Relaxed structures: SnO

The amount of N in SnO was varied, by putting it in place of one O atom in cells of 40, 16 and 8 atoms. In each cell the atoms and the lattice relaxed.

N substituting for O in SnO (P4/nmm), 5% N, relaxed in r2SCAN+D3(BJ) (our DFT code):
{"group": "I-4", "cell": {"a": 11.952, "c": 9.511}, "sites": [["N", "2c", 0, 0.5, 0.25], ["O", "2d", 0, 0.5, 0.75], ["O", "4e", 0, 0, 0.2481], ["O", "8g", 0.095, 0.7991, 0.7518], ["O", "8g", 0.0996, 0.7994, 0.2545], ["O", "8g", 0.1028, 0.301, 0.7514], ["O", "8g", 0.1034, 0.2938, 0.2505], ["Sn", "8g", 0.0481, 0.651, 0.6297], ["Sn", "8g", 0.0487, 0.6464, 0.1319], ["Sn", "8g", 0.0509, 0.1485, 0.3702], ["Sn", "8g", 0.0535, 0.1498, 0.8714], ["Sn", "8g", 0.2483, 0.7504, 0.8719]]}

N substituting for O in SnO (P4/nmm), 5% N, relaxed in rVV10 (our DFT code):
{"group": "I-4", "cell": {"a": 12.259, "c": 9.857}, "sites": [["N", "2a", 0, 0, 0], ["O", "2b", 0, 0, 0.5], ["O", "4f", 0, 0.5, 0.5022], ["O", "8g", 0.0951, 0.2991, 0.5013], ["O", "8g", 0.0999, 0.2993, 0.0045], ["O", "8g", 0.1027, 0.8012, 0.5015], ["O", "8g", 0.103, 0.794, 0.0003], ["Sn", "8g", 0.0481, 0.1508, 0.3818], ["Sn", "8g", 0.0488, 0.1463, 0.884], ["Sn", "8g", 0.0507, 0.6486, 0.1179], ["Sn", "8g", 0.0532, 0.65, 0.619], ["Sn", "8g", 0.2482, 0.2504, 0.6194]]}

N substituting for O in SnO (P4/nmm), 12.5% N, relaxed in r2SCAN+D3(BJ) (our DFT code):
{"group": "I-4m2", "cell": {"a": 7.546, "c": 9.409}, "sites": [["N", "2a", 0, 0, 0], ["O", "2b", 0, 0, 0.5], ["O", "4f", 0, 0.5, 0.0037], ["O", "8g", 0.2447, 0.2447, 0.5], ["Sn", "8i", 0, 0.245, 0.8806], ["Sn", "8i", 0, 0.2487, 0.3783]]}

N substituting for O in SnO (P4/nmm), 12.5% N, relaxed in rVV10 (our DFT code):
{"group": "I-4m2", "cell": {"a": 7.744, "c": 9.783}, "sites": [["N", "2a", 0, 0, 0], ["O", "2b", 0, 0, 0.5], ["O", "4f", 0, 0.5, 0.0045], ["O", "8g", 0.245, 0.245, 0.5], ["Sn", "8i", 0, 0.2455, 0.8837], ["Sn", "8i", 0, 0.2484, 0.3806]]}

N substituting for O in SnO (P4/nmm), 25% N, relaxed in r2SCAN+D3(BJ) (our DFT code):
{"group": "I-42m", "cell": {"a": 5.349, "c": 9.332}, "sites": [["N", "2a", 0, 0, 0], ["O", "2b", 0, 0, 0.5], ["O", "4c", 0, 0.5, 0], ["Sn", "8i", 0.2435, 0.2435, 0.8814]]}

N substituting for O in SnO (P4/nmm), 25% N, relaxed in rVV10 (our DFT code):
{"group": "I-42m", "cell": {"a": 5.488, "c": 9.684}, "sites": [["N", "2a", 0, 0, 0], ["O", "2b", 0, 0, 0.5], ["O", "4c", 0, 0.5, 0], ["Sn", "8i", 0.2437, 0.2437, 0.8836]]}

N substituting for O in SnO (P4/nmm), 25% N, relaxed in rev-vdW-DF2 (VASP):
{"group": "I-42m", "cell": {"a": 5.418, "c": 9.478}, "sites": [["N", "2a", 0, 0, 0], ["O", "2b", 0, 0, 0.5], ["O", "4c", 0, 0.5, 0], ["Sn", "8i", 0.2434, 0.2434, 0.8816]]}
